Relaxed structures: ZrIn2Ga

Hydrostatic pressure was applied to ZrIn2Ga. The atoms and the lattice relaxed at each pressure.

ZrIn2Ga (I4/mmm), relaxed in LDA (VASP):
{"group": "I4/mmm", "cell": {"a": 4.039, "c": 9.596}, "sites": [["Ga", "2b", 0, 0, 0.5], ["In", "4d", 0, 0.5, 0.25], ["Zr", "2a", 0, 0, 0]]}

ZrIn2Ga (I4/mmm), relaxed in r2SCAN-L (VASP):
{"group": "I4/mmm", "cell": {"a": 4.117, "c": 9.82}, "sites": [["Ga", "2b", 0, 0, 0.5], ["In", "4d", 0, 0.5, 0.25], ["Zr", "2a", 0, 0, 0]]}

ZrIn2Ga (I4/mmm), at 0.5 GPa, relaxed in r2SCAN (our DFT code):
{"group": "I4/mmm", "cell": {"a": 4.1, "c": 9.766}, "sites": [["Ga", "2b", 0, 0, 0.5], ["In", "4d", 0, 0.5, 0.25], ["Zr", "2a", 0, 0, 0]]}

ZrIn2Ga (I4/mmm), at 0.5 GPa, relaxed in PBEsol (our DFT code):
{"group": "I4/mmm", "cell": {"a": 4.072, "c": 9.652}, "sites": [["Ga", "2b", 0, 0, 0.5], ["In", "4d", 0, 0.5, 0.25], ["Zr", "2a", 0, 0, 0]]}

ZrIn2Ga (I4/mmm), at 0.5 GPa, relaxed in LDA (VASP):
{"group": "I4/mmm", "cell": {"a": 4.033, "c": 9.579}, "sites": [["Ga", "2b", 0, 0, 0.5], ["In", "4d", 0, 0.5, 0.25], ["Zr", "2a", 0, 0, 0]]}

ZrIn2Ga (I4/mmm), at 0.5 GPa, relaxed in TPSS (VASP):
{"group": "I4/mmm", "cell": {"a": 4.101, "c": 9.696}, "sites": [["Ga", "2b", 0, 0, 0.5], ["In", "4d", 0, 0.5, 0.25], ["Zr", "2a", 0, 0, 0]]}

ZrIn2Ga (I4/mmm), at 0.5 GPa, relaxed in r2SCAN-L (VASP):
{"group": "I4/mmm", "cell": {"a": 4.111, "c": 9.797}, "sites": [["Ga", "2b", 0, 0, 0.5], ["In", "4d", 0, 0.5, 0.25], ["Zr", "2a", 0, 0, 0]]}

ZrIn2Ga (I4/mmm), at 0.5 GPa, relaxed in HSE06 (our DFT code):
{"group": "I4/mmm", "cell": {"a": 4.104, "c": 9.736}, "sites": [["Ga", "2b", 0, 0, 0.5], ["In", "4d", 0, 0.5, 0.25], ["Zr", "2a", 0, 0, 0]]}

ZrIn2Ga (I4/mmm), at 1 GPa, relaxed in r2SCAN (our DFT code):
{"group": "I4/mmm", "cell": {"a": 4.093, "c": 9.746}, "sites": [["Ga", "2b", 0, 0, 0.5], ["In", "4d", 0, 0.5, 0.25], ["Zr", "2a", 0, 0, 0]]}

ZrIn2Ga (I4/mmm), at 1 GPa, relaxed in PBEsol (our DFT code):
{"group": "I4/mmm", "cell": {"a": 4.065, "c": 9.633}, "sites": [["Ga", "2b", 0, 0, 0.5], ["In", "4d", 0, 0.5, 0.25], ["Zr", "2a", 0, 0, 0]]}

ZrIn2Ga (I4/mmm), at 1 GPa, relaxed in LDA (VASP):
{"group": "I4/mmm", "cell": {"a": 4.027, "c": 9.562}, "sites": [["Ga", "2b", 0, 0, 0.5], ["In", "4d", 0, 0.5, 0.25], ["Zr", "2a", 0, 0, 0]]}

ZrIn2Ga (I4/mmm), at 1 GPa, relaxed in TPSS (VASP):
{"group": "I4/mmm", "cell": {"a": 4.094, "c": 9.676}, "sites": [["Ga", "2b", 0, 0, 0.5], ["In", "4d", 0, 0.5, 0.25], ["Zr", "2a", 0, 0, 0]]}

ZrIn2Ga (I4/mmm), at 1 GPa, relaxed in r2SCAN-L (VASP):
{"group": "I4/mmm", "cell": {"a": 4.104, "c": 9.775}, "sites": [["Ga", "2b", 0, 0, 0.5], ["In", "4d", 0, 0.5, 0.25], ["Zr", "2a", 0, 0, 0]]}

ZrIn2Ga (I4/mmm), at 1 GPa, relaxed in HSE06 (our DFT code):
{"group": "I4/mmm", "cell": {"a": 4.097, "c": 9.716}, "sites": [["Ga", "2b", 0, 0, 0.5], ["In", "4d", 0, 0.5, 0.25], ["Zr", "2a", 0, 0, 0]]}

ZrIn2Ga (I4/mmm), at 1.5 GPa, relaxed in r2SCAN (our DFT code):
{"group": "I4/mmm", "cell": {"a": 4.087, "c": 9.727}, "sites": [["Ga", "2b", 0, 0, 0.5], ["In", "4d", 0, 0.5, 0.25], ["Zr", "2a", 0, 0, 0]]}

ZrIn2Ga (I4/mmm), at 1.5 GPa, relaxed in PBEsol (our DFT code):
{"group": "I4/mmm", "cell": {"a": 4.059, "c": 9.615}, "sites": [["Ga", "2b", 0, 0, 0.5], ["In", "4d", 0, 0.5, 0.25], ["Zr", "2a", 0, 0, 0]]}

ZrIn2Ga (I4/mmm), at 1.5 GPa, relaxed in LDA (VASP):
{"group": "I4/mmm", "cell": {"a": 4.021, "c": 9.544}, "sites": [["Ga", "2b", 0, 0, 0.5], ["In", "4d", 0, 0.5, 0.25], ["Zr", "2a", 0, 0, 0]]}

ZrIn2Ga (I4/mmm), at 1.5 GPa, relaxed in TPSS (VASP):
{"group": "I4/mmm", "cell": {"a": 4.088, "c": 9.657}, "sites": [["Ga", "2b", 0, 0, 0.5], ["In", "4d", 0, 0.5, 0.25], ["Zr", "2a", 0, 0, 0]]}

ZrIn2Ga (I4/mmm), at 1.5 GPa, relaxed in r2SCAN-L (VASP):
{"group": "I4/mmm", "cell": {"a": 4.097, "c": 9.753}, "sites": [["Ga", "2b", 0, 0, 0.5], ["In", "4d", 0, 0.5, 0.25], ["Zr", "2a", 0, 0, 0]]}

ZrIn2Ga (I4/mmm), at 1.5 GPa, relaxed in HSE06 (our DFT code):
{"group": "I4/mmm", "cell": {"a": 4.091, "c": 9.697}, "sites": [["Ga", "2b", 0, 0, 0.5], ["In", "4d", 0, 0.5, 0.25], ["Zr", "2a", 0, 0, 0]]}
